Relaxed structures: BaSrGeO4

The amount of La in BaSrGeO4 was varied, by putting it in place of one Ba atom in cells of 56 and 28 atoms. In each cell the atoms and the lattice relaxed.

BaSrGeO4 (P21/m), relaxed in r2SCAN+D3(BJ)-ATM:
{"group": "P2_1/m", "cell": {"a": 5.803, "b": 5.9, "c": 7.26, "beta": 109.15}, "sites": [["Ba", "2e", 0.2009, 0.25, 0.4266], ["Ge", "2e", 0.2581, 0.75, 0.192], ["O", "2e", 0.0659, 0.75, 0.336], ["O", "2e", 0.0861, 0.75, 0.9428], ["O", "4f", 0.4604, 0.5174, 0.2429], ["Sr", "2e", 0.3053, 0.25, 0.9656]]}

La substituting for Ba in BaSrGeO4 (P21/m), 12.5% La, relaxed in r2SCAN:
56
Lattice="-3.4933 -5.9524 -6.8061 3.4933 -5.9524 6.8061 -8.1753 0 6.8668" pbc="T T T"
La -3.201 -4.464 -3.904
O -5.309 -4.464 -2.378
O -2.142 -5.812 -1.797
O -2.142 -3.117 -1.797
O -7.883 -5.831 -1.664
O -2.054 -9.059 -1.513
Ge -6.793 -4.464 -1.36
Ge -1.051 -4.464 -1.376
Ge -0.98 -10.417 -1.148
O -5.247 -7.464 -0.398
Sr -3.955 -4.464 -0.231
Sr -7.708 -7.445 0.241
Sr -1.891 -7.356 0.24
Sr -1.891 -1.573 0.24
O -6.421 -4.464 0.362
O -0.729 -4.464 0.36
O -0.49 -10.417 0.564
Ge -4.817 -7.443 1.305
O -3.749 -6.067 1.632
O -3.749 -2.861 1.632
O -3.748 -8.805 1.66
O -9.681 -5.976 1.811
O -0.449 -7.499 2.319
O -6.271 -7.425 2.307
O -0.449 -1.43 2.319
Ba -5.644 -10.417 2.937
Ba -5.645 -4.464 2.924
Ba 0.219 -4.464 2.97
Ba -2.556 -7.417 3.892
Ba -2.556 -1.512 3.892
Ba -8.325 -7.479 3.97
O -1.938 -4.464 4.531
O -7.727 -4.464 4.574
O -7.734 -10.417 4.669
O -4.39 -9.05 5.142
O -4.469 -5.83 5.201
O -4.469 -3.098 5.201
O 1.439 -5.822 5.293
Ge -3.394 -4.464 5.537
O -1.753 -7.417 6.408
O -7.541 -7.447 6.487
O -7.541 -1.481 6.487
Sr -6.195 -10.417 6.617
Sr -6.323 -4.464 6.641
Sr -0.484 -4.464 6.603
Sr -4.215 -7.436 7.047
O -2.982 -4.464 7.245
Ge -1.324 -7.438 8.111
Ge -7.165 -7.477 8.2
Ge -7.165 -1.452 8.2
O -6.09 -6.113 8.546
O -0.255 -6.076 8.466
O -6.09 -2.816 8.546
O -6.188 -8.905 8.618
O -2.778 -7.456 9.113
Ba -4.831 -7.402 10.776

La substituting for Ba in BaSrGeO4 (P21/m), 12.5% La, relaxed in PBEsol:
56
Lattice="-3.5029 -5.9112 -6.7462 3.5029 -5.9112 6.7462 -8.1458 0 6.7797" pbc="T T T"
La -3.202 -4.433 -3.867
O -5.269 -4.433 -2.394
O -2.147 -5.78 -1.786
O -2.147 -3.087 -1.786
O -7.873 -5.8 -1.662
O -2.06 -8.987 -1.509
Ge -6.764 -4.433 -1.359
Ge -1.039 -4.433 -1.359
Ge -0.971 -10.345 -1.139
O -5.261 -7.415 -0.429
Sr -3.944 -4.433 -0.244
Sr -7.692 -7.392 0.234
Sr -1.889 -7.309 0.243
Sr -1.889 -1.558 0.243
O -6.377 -4.433 0.369
O -0.704 -4.433 0.384
O -0.47 -10.345 0.583
Ge -4.818 -7.392 1.279
O -3.733 -8.754 1.636
O -3.734 -6.016 1.61
O -3.734 -2.85 1.61
O -9.655 -5.919 1.774
O -0.464 -7.471 2.316
O -6.275 -7.372 2.293
O -0.464 -1.396 2.316
Ba -5.607 -10.345 2.904
Ba -5.611 -4.433 2.889
Ba 0.238 -4.433 2.942
Ba -2.558 -7.364 3.843
Ba -2.558 -1.503 3.843
Ba -8.324 -7.427 3.902
O -7.684 -4.433 4.489
O -1.903 -4.433 4.46
O -7.691 -10.345 4.581
O -4.37 -8.978 5.084
O -4.451 -5.799 5.144
O -4.451 -3.068 5.144
O 1.443 -5.791 5.237
Ge -3.36 -4.433 5.481
O -1.758 -7.363 6.317
O -7.544 -7.401 6.377
O -7.544 -1.465 6.377
Sr -6.172 -10.345 6.525
Sr -6.298 -4.433 6.548
Sr -0.466 -4.433 6.525
Sr -4.189 -7.386 6.98
O -2.933 -4.433 7.194
Ge -1.315 -7.386 8.025
Ge -7.149 -7.433 8.096
Ge -7.149 -1.434 8.096
O -6.065 -6.063 8.444
O -0.23 -6.023 8.382
O -6.065 -2.804 8.444
O -6.153 -8.859 8.52
O -2.772 -7.406 9.039
Ba -4.821 -7.351 10.648

La substituting for Ba in BaSrGeO4 (P21/m), 12.5% La, relaxed in r2SCAN+D3(BJ)-ATM:
56
Lattice="-3.4632 -5.9122 -6.7913 3.4632 -5.9122 6.7913 -8.1458 0 6.8729" pbc="T T T"
La -3.193 -4.434 -3.895
O -5.283 -4.434 -2.373
O -2.142 -5.781 -1.793
O -2.142 -3.087 -1.793
O -7.854 -5.8 -1.663
O -2.055 -8.991 -1.521
Ge -6.766 -4.434 -1.357
Ge -1.055 -4.434 -1.373
Ge -0.981 -10.346 -1.156
O -5.206 -7.411 -0.386
Sr -3.938 -4.434 -0.224
Sr -1.877 -7.31 0.246
Sr -1.877 -1.558 0.246
Sr -7.67 -7.391 0.255
O -6.408 -4.434 0.368
O -0.741 -4.434 0.365
O -0.496 -10.346 0.555
Ge -4.785 -7.393 1.318
O -3.719 -6.018 1.648
O -3.719 -2.85 1.648
O -3.718 -8.754 1.671
O -9.602 -5.929 1.827
O -0.441 -7.497 2.324
O -6.238 -7.375 2.317
O -0.441 -1.371 2.324
Ba -5.634 -10.346 2.939
Ba -5.634 -4.434 2.928
Ba 0.213 -4.434 2.972
Ba -2.542 -7.366 3.893
Ba -2.542 -1.502 3.893
Ba -8.278 -7.422 3.983
O -1.945 -4.434 4.523
O -7.703 -4.434 4.584
O -7.708 -10.346 4.667
O -4.39 -8.98 5.129
O -4.475 -5.8 5.192
O -4.475 -3.069 5.192
O 1.408 -5.79 5.27
Ge -3.402 -4.434 5.526
O -1.743 -7.37 6.405
O -7.498 -7.393 6.498
O -7.498 -1.476 6.498
Sr -6.174 -10.346 6.618
Sr -6.307 -4.434 6.65
Sr -0.5 -4.434 6.593
Sr -4.207 -7.39 7.046
O -2.999 -4.434 7.236
Ge -1.322 -7.388 8.109
Ge -7.129 -7.434 8.212
Ge -7.129 -1.435 8.212
O -0.255 -6.027 8.462
O -6.139 -8.851 8.618
O -6.07 -6.061 8.566
O -6.07 -2.807 8.566
O -2.775 -7.405 9.109
Ba -4.815 -7.358 10.774

La substituting for Ba in BaSrGeO4 (P21/m), 12.5% La, relaxed in HSE06:
56
Lattice="-3.5307 -6.0314 -6.7773 3.5307 -6.0314 6.7773 -8.1891 0 6.7999" pbc="T T T"
La -3.202 -4.524 -3.889
O -5.298 -4.524 -2.368
O -2.122 -5.862 -1.798
O -2.122 -3.185 -1.798
O -7.876 -5.885 -1.661
O -2.034 -9.202 -1.479
Ge -6.783 -4.524 -1.36
Ge -1.025 -4.524 -1.369
Ge -0.959 -10.555 -1.114
O -5.311 -7.57 -0.424
Sr -3.946 -4.524 -0.225
Sr -7.749 -7.557 0.199
Sr -1.918 -7.452 0.219
Sr -1.918 -1.595 0.219
O -6.384 -4.524 0.345
O -0.692 -4.524 0.356
O -0.466 -10.555 0.596
Ge -4.867 -7.543 1.268
O -3.8 -8.902 1.63
O -3.792 -6.173 1.591
O -3.792 -2.874 1.591
O -9.798 -6.058 1.782
O -6.322 -7.516 2.261
O -0.481 -7.529 2.287
O -0.481 -1.518 2.287
Ba -5.635 -10.555 2.91
Ba -5.646 -4.524 2.891
Ba 0.219 -4.524 2.942
Ba -8.363 -7.595 3.914
Ba -2.566 -7.51 3.853
Ba -2.566 -1.537 3.853
O -7.717 -4.524 4.523
O -1.901 -4.524 4.51
O -7.723 -10.555 4.646
O -4.345 -9.193 5.117
O -4.434 -5.883 5.17
O -4.434 -3.164 5.17
O 1.497 -5.877 5.298
Ge -3.354 -4.524 5.51
O -7.591 -7.567 6.409
O -1.78 -7.508 6.353
O -7.591 -1.48 6.409
Sr -6.185 -10.555 6.57
Sr -6.312 -4.524 6.583
Sr -0.444 -4.524 6.575
Sr -4.219 -7.521 6.976
O -2.932 -4.524 7.209
Ge -1.336 -7.536 8.045
Ge -7.209 -7.574 8.115
Ge -7.209 -1.473 8.115
O -6.108 -6.23 8.443
O -0.27 -6.177 8.407
O -6.108 -2.818 8.443
O -6.268 -9.021 8.559
O -2.792 -7.563 9.038
Ba -4.833 -7.484 10.692

La substituting for Ba in BaSrGeO4 (P21/m), 25% La, relaxed in r2SCAN (doubtful: the result may have an error that comes from the set-up or the analysis):
28
Lattice="3.4897 0.1047 6.7834 -5.8101 6.0257 0.1134 -5.8541 -6.0699 -0.0483" pbc="T T T"
Sr -7.685 -1.825 0.163
Sr -1.922 -1.793 0.16
O -6.536 -4.26 0.418
O -6.35 1.78 0.377
Ge -4.844 -1.546 1.348
Ge -4.897 4.616 1.447
O -3.839 -3 1.594
O -3.711 3.31 1.61
O -3.817 -0.196 1.848
O -9.99 0.018 2.072
O -6.301 -1.869 2.327
O -6.364 4.235 2.341
La -5.622 -4.268 2.936
Ba -5.632 1.649 2.979
Ba -2.475 -1.408 3.9
Ba -2.548 4.726 3.965
O -1.764 1.512 4.484
O -7.725 1.491 4.626
O -4.489 -3.188 4.932
O -4.333 2.933 5.025
O -4.351 0.187 5.291
O 1.365 0.202 5.274
Ge -3.385 -4.506 5.49
Ge -3.27 1.579 5.475
O -1.724 -1.193 6.436
O -1.75 5.057 6.538
Sr -6.292 1.352 6.662
Sr -0.432 1.438 6.689

La substituting for Ba in BaSrGeO4 (P21/m), 25% La, relaxed in PBEsol (doubtful: the result may have an error that comes from the set-up or the analysis):
28
Lattice="3.4986 0.111 6.7231 -5.7996 5.9763 0.1057 -5.8519 -6.0278 -0.063" pbc="T T T"
Sr -7.669 -1.835 0.157
Sr -1.913 -1.799 0.164
O -6.51 -4.224 0.433
O -6.324 1.782 0.382
Ge -4.844 -1.529 1.325
Ge -4.893 4.583 1.419
O -3.828 -2.99 1.572
O -3.7 3.271 1.582
O -3.806 -0.178 1.835
O -9.965 0.029 2.035
O -6.306 -1.87 2.316
O -6.363 4.209 2.333
La -5.611 -4.229 2.891
Ba -5.599 1.651 2.948
Ba -2.489 -1.405 3.852
Ba -2.554 4.698 3.916
O -1.728 1.491 4.409
O -7.69 1.481 4.541
O -4.48 -3.165 4.874
O -4.311 2.92 4.958
O -4.35 0.17 5.239
O 1.364 0.182 5.228
Ge -3.362 -4.489 5.436
Ge -3.243 1.557 5.416
O -1.733 -1.151 6.349
O -1.764 5.05 6.449
Sr -6.275 1.338 6.572
Sr -0.422 1.42 6.607

La substituting for Ba in BaSrGeO4 (P21/m), 25% La, relaxed in r2SCAN+D3(BJ)-ATM (doubtful: the result may have an error that comes from the set-up or the analysis):
28
Lattice="3.4562 0.1104 6.7601 -5.776 5.9758 0.13 -5.8296 -6.0294 -0.0375" pbc="T T T"
Sr -7.653 -1.801 0.187
Sr -1.924 -1.756 0.164
O -6.518 -4.256 0.442
O -6.337 1.743 0.399
Ge -4.816 -1.539 1.365
Ge -4.86 4.575 1.454
O -3.812 -2.989 1.626
O -3.686 3.262 1.624
O -3.781 -0.19 1.846
O -9.901 0.007 2.074
O -6.274 -1.844 2.342
O -6.327 4.223 2.355
La -5.6 -4.268 2.946
Ba -5.618 1.616 2.983
Ba -2.468 -1.418 3.9
Ba -2.53 4.67 3.969
O -1.775 1.524 4.476
O -7.701 1.5 4.632
O -4.498 -3.149 4.942
O -4.351 2.918 5.034
O 1.329 0.207 5.223
O -4.354 0.175 5.27
Ge -3.391 -4.47 5.483
Ge -3.279 1.567 5.468
O -1.716 -1.207 6.423
O -1.745 5.011 6.52
Sr -6.266 1.365 6.659
Sr -0.445 1.449 6.673
